Relaxed structures: PdCo2Si6

Films of PdCo2Si6 with (10-11) faces were cut to different thicknesses. Each has the bulk's composition, and bare surfaces. Indices refer to the conventional cell of the ordered crystal (P-3m1). On the cubic axes of the simpler crystal in which Co and Pd aren't told apart, (10-11) is of the type {111}. The in-plane lattice was held at the bulk's, and all atoms relaxed.

The (10-11) surface of PdCo2Si6 (P-3m1), 6.2 Å film, relaxed in LDA (VASP):
18
Lattice="10.4587 -0.0005 0 -0.6773 3.703 0 0 0 17.7365" pbc="T T F"
Si 0.445 0.081 6.539
Si 6.732 1.231 6.673
Si 3.26 2.51 6.728
Pd 9.17 1.677 7.225
Co 2.487 0.455 7.321
Co 5.403 2.902 7.409
Si 4.617 0.844 8.134
Si 1.073 2.11 8.066
Si 7.524 3.29 8.064
Si 2.456 0.449 9.603
Si 9.33 1.707 9.673
Si 5.323 2.887 9.671
Co 0.993 2.095 10.328
Co 4.586 0.839 10.416
Pd 7.684 3.319 10.511
Si 3.136 2.487 11.009
Si 0.341 0.062 11.064
Si 6.628 1.212 11.198

The (10-11) surface of PdCo2Si6 (P-3m1), 9.3 Å film, relaxed in LDA (VASP):
27
Lattice="10.4587 -0.0005 0 -0.6773 3.703 0 0 0 20.8284" pbc="T T F"
Si 0.566 0.104 6.491
Si 6.784 1.241 6.625
Si 3.329 2.522 6.731
Pd 9.264 1.694 7.111
Co 2.571 0.47 7.351
Co 5.472 2.914 7.373
Si 7.622 3.308 7.961
Si 1.148 2.123 8.084
Si 4.698 0.859 8.151
Si 2.533 0.463 9.632
Si 9.416 1.722 9.562
Si 5.366 2.895 9.631
Co 1.036 2.103 10.364
Pd 7.75 3.331 10.414
Co 4.683 0.857 10.464
Si 0.352 0.064 11.198
Si 3.186 2.496 11.196
Si 6.762 1.237 11.266
Si 4.571 0.836 12.744
Si 1.021 2.1 12.677
Si 7.878 3.354 12.867
Co 0.247 0.045 13.455
Co 3.148 2.489 13.478
Pd 6.913 1.264 13.717
Si 2.389 0.437 14.097
Si 9.393 1.718 14.203
Si 5.152 2.856 14.337

The (10-11) surface of PdCo2Si6 (P-3m1), 12.4 Å film, relaxed in LDA (VASP):
36
Lattice="10.4587 -0.0005 0 -0.6773 3.703 0 0 0 23.9203" pbc="T T F"
Si 0.601 0.11 6.54
Si 6.833 1.25 6.657
Si 3.348 2.526 6.78
Pd 9.317 1.704 7.155
Co 2.601 0.476 7.407
Co 5.498 2.919 7.418
Si 7.651 3.313 7.917
Si 4.737 0.866 8.148
Si 1.191 2.131 8.115
Si 9.507 1.739 9.582
Si 2.582 0.472 9.683
Si 5.404 2.902 9.669
Co 1.109 2.116 10.416
Pd 7.832 3.346 10.356
Co 4.716 0.863 10.474
Si 6.824 1.248 11.128
Si 0.424 0.077 11.169
Si 3.249 2.508 11.185
Si 1.116 2.117 12.735
Si 4.618 0.845 12.751
Si 7.999 3.377 12.792
Co 0.326 0.06 13.446
Co 3.255 2.509 13.504
Pd 6.991 1.279 13.565
Si 2.46 0.45 14.238
Si 9.419 1.723 14.251
Si 5.317 2.886 14.338
Si 0.305 0.056 15.772
Si 3.173 2.494 15.805
Si 7.173 1.312 16.003
Co 2.44 0.446 16.514
Co 9.325 1.706 16.502
Pd 5.507 2.921 16.766
Si 1.017 2.099 17.14
Si 7.991 3.375 17.264
Si 4.441 0.812 17.38
